Relaxed structures: Ca2Cu7Al3

In Ca2Cu7Al3, one Al atom in 6 (next to 2 Al and 6 Cu) was replaced by Si, In or Hg. All runs used one cell of 24 atoms, in which the atoms and the lattice relaxed.

Ca2Cu7Al3 (P2/m), relaxed in r2SCAN:
{"group": "P2/m", "cell": {"a": 5.183, "b": 4.074, "c": 8.929, "beta": 90.82}, "sites": [["Al", "1h", 0.5, 0.5, 0.5], ["Al", "2n", 0.2389, 0.5, 0.7554], ["Ca", "2m", 0.2514, 0, 0.2456], ["Cu", "1b", 0, 0.5, 0], ["Cu", "1e", 0.5, 0.5, 0], ["Cu", "1f", 0, 0.5, 0.5], ["Cu", "2m", 0.246, 0, 0.5844], ["Cu", "2m", 0.2491, 0, 0.9172]]}

Ca2Cu7Al3 (P2/m), relaxed in PBEsol:
{"group": "P2/m", "cell": {"a": 5.139, "b": 4.061, "c": 8.89, "beta": 91.03}, "sites": [["Al", "1h", 0.5, 0.5, 0.5], ["Al", "2n", 0.2364, 0.5, 0.7557], ["Ca", "2m", 0.2528, 0, 0.2453], ["Cu", "1b", 0, 0.5, 0], ["Cu", "1e", 0.5, 0.5, 0], ["Cu", "1f", 0, 0.5, 0.5], ["Cu", "2m", 0.2435, 0, 0.5835], ["Cu", "2m", 0.2495, 0, 0.9188]]}

Ca2Cu7Al3 (P2/m), relaxed in HSE12:
{"group": "P2/m", "cell": {"a": 5.268, "b": 4.156, "c": 8.958, "beta": 90.19}, "sites": [["Al", "1h", 0.5, 0.5, 0.5], ["Al", "2n", 0.241, 0.5, 0.7545], ["Ca", "2m", 0.2484, 0, 0.247], ["Cu", "1b", 0, 0.5, 0], ["Cu", "1e", 0.5, 0.5, 0], ["Cu", "1f", 0, 0.5, 0.5], ["Cu", "2m", 0.2464, 0, 0.9121], ["Cu", "2m", 0.2579, 0, 0.5875]]}

Si substituting for Al (next to 2 Al and 6 Cu) in Ca2Cu7Al3 (P2/m), 1 in 6, relaxed in r2SCAN:
{"group": "C2/m", "cell": {"a": 10.328, "b": 8.121, "c": 10.275, "beta": 120.05}, "sites": [["Al", "2d", 0, 0.5, 0.5], ["Al", "4i", 0.2444, 0, 0.2446], ["Al", "4i", 0.2452, 0.5, 0.2468], ["Ca", "8j", 0.0003, 0.2464, 0.2478], ["Cu", "2a", 0, 0, 0], ["Cu", "2b", 0, 0.5, 0], ["Cu", "4i", 0.2481, 0, 0.4979], ["Cu", "4i", 0.2493, 0.5, 0.9996], ["Cu", "8j", 0.1631, 0.2476, 0.5832], ["Cu", "8j", 0.1665, 0.2507, 0.0832], ["Si", "2c", 0, 0, 0.5]]}

Si substituting for Al (next to 2 Al and 6 Cu) in Ca2Cu7Al3 (P2/m), 1 in 6, relaxed in PBEsol:
{"group": "C2/m", "cell": {"a": 10.227, "b": 8.098, "c": 10.208, "beta": 119.76}, "sites": [["Al", "2d", 0, 0.5, 0.5], ["Al", "4i", 0.2433, 0, 0.244], ["Al", "4i", 0.2439, 0.5, 0.2463], ["Ca", "8j", 0.0005, 0.2462, 0.7526], ["Cu", "2a", 0, 0, 0], ["Cu", "2b", 0, 0.5, 0], ["Cu", "4i", 0.2472, 0, 0.497], ["Cu", "4i", 0.2492, 0.5, 0.9996], ["Cu", "8j", 0.1638, 0.2478, 0.582], ["Cu", "8j", 0.166, 0.2506, 0.0816], ["Si", "2c", 0, 0, 0.5]]}

In substituting for Al (next to 2 Al and 6 Cu) in Ca2Cu7Al3 (P2/m), 1 in 6, relaxed in r2SCAN:
{"group": "C2/m", "cell": {"a": 10.499, "b": 8.194, "c": 10.232, "beta": 119.02}, "sites": [["Al", "2d", 0, 0.5, 0.5], ["Al", "4i", 0.2346, 0.5, 0.2404], ["Al", "4i", 0.2397, 0, 0.2439], ["Ca", "8j", 0.0077, 0.252, 0.7568], ["Cu", "2a", 0, 0, 0], ["Cu", "2b", 0, 0.5, 0], ["Cu", "4i", 0.2375, 0.5, 0.4911], ["Cu", "4i", 0.2497, 0, 0.9997], ["Cu", "8j", 0.1651, 0.2493, 0.0838], ["Cu", "8j", 0.1832, 0.2534, 0.5911], ["In", "2c", 0, 0, 0.5]]}

In substituting for Al (next to 2 Al and 6 Cu) in Ca2Cu7Al3 (P2/m), 1 in 6, relaxed in PBEsol:
{"group": "C2/m", "cell": {"a": 10.41, "b": 8.167, "c": 10.157, "beta": 118.79}, "sites": [["Al", "2d", 0, 0.5, 0.5], ["Al", "4i", 0.2334, 0.5, 0.2402], ["Al", "4i", 0.2381, 0, 0.2436], ["Ca", "8j", 0.0081, 0.252, 0.7569], ["Cu", "2a", 0, 0, 0], ["Cu", "2b", 0, 0.5, 0], ["Cu", "4i", 0.2374, 0.5, 0.491], ["Cu", "4i", 0.2497, 0, 0.9997], ["Cu", "8j", 0.1648, 0.2494, 0.0822], ["Cu", "8j", 0.1831, 0.2531, 0.5904], ["In", "2c", 0, 0, 0.5]]}

Hg substituting for Al (next to 2 Al and 6 Cu) in Ca2Cu7Al3 (P2/m), 1 in 6, relaxed in r2SCAN:
{"group": "C2/m", "cell": {"a": 10.536, "b": 8.182, "c": 10.204, "beta": 119.27}, "sites": [["Al", "2d", 0, 0.5, 0.5], ["Al", "4i", 0.2359, 0.5, 0.2423], ["Al", "4i", 0.2399, 0, 0.2433], ["Ca", "8j", 0.0076, 0.2506, 0.7555], ["Cu", "2a", 0, 0, 0], ["Cu", "2b", 0, 0.5, 0], ["Cu", "4i", 0.2353, 0.5, 0.4894], ["Cu", "4i", 0.2487, 0, 0.9983], ["Cu", "8j", 0.1651, 0.2499, 0.0839], ["Cu", "8j", 0.1842, 0.2537, 0.5917], ["Hg", "2c", 0, 0, 0.5]]}

Hg substituting for Al (next to 2 Al and 6 Cu) in Ca2Cu7Al3 (P2/m), 1 in 6, relaxed in PBEsol:
{"group": "C2/m", "cell": {"a": 10.449, "b": 8.152, "c": 10.135, "beta": 119.08}, "sites": [["Al", "2d", 0, 0.5, 0.5], ["Al", "4i", 0.2351, 0.5, 0.2422], ["Al", "4i", 0.2386, 0, 0.2432], ["Ca", "8j", 0.0078, 0.2507, 0.7555], ["Cu", "2a", 0, 0, 0], ["Cu", "2b", 0, 0.5, 0], ["Cu", "4i", 0.236, 0.5, 0.4899], ["Cu", "4i", 0.2489, 0, 0.9985], ["Cu", "8j", 0.1648, 0.2499, 0.0824], ["Cu", "8j", 0.1837, 0.2534, 0.5908], ["Hg", "2c", 0, 0, 0.5]]}

Hg substituting for Al (next to 2 Al and 6 Cu) in Ca2Cu7Al3 (P2/m), 1 in 6, relaxed in HSE12:
{"group": "C2/m", "cell": {"a": 10.688, "b": 8.334, "c": 10.327, "beta": 119.85}, "sites": [["Al", "2d", 0, 0.5, 0.5], ["Al", "4i", 0.2369, 0.5, 0.2435], ["Al", "4i", 0.2411, 0, 0.2439], ["Ca", "8j", 0.0059, 0.2508, 0.7544], ["Cu", "2a", 0, 0, 0], ["Cu", "2b", 0, 0.5, 0], ["Cu", "4i", 0.2372, 0.5, 0.4911], ["Cu", "4i", 0.2484, 0, 0.9979], ["Cu", "8j", 0.1663, 0.2499, 0.0885], ["Cu", "8j", 0.18, 0.2543, 0.5929], ["Hg", "2c", 0, 0, 0.5]]}
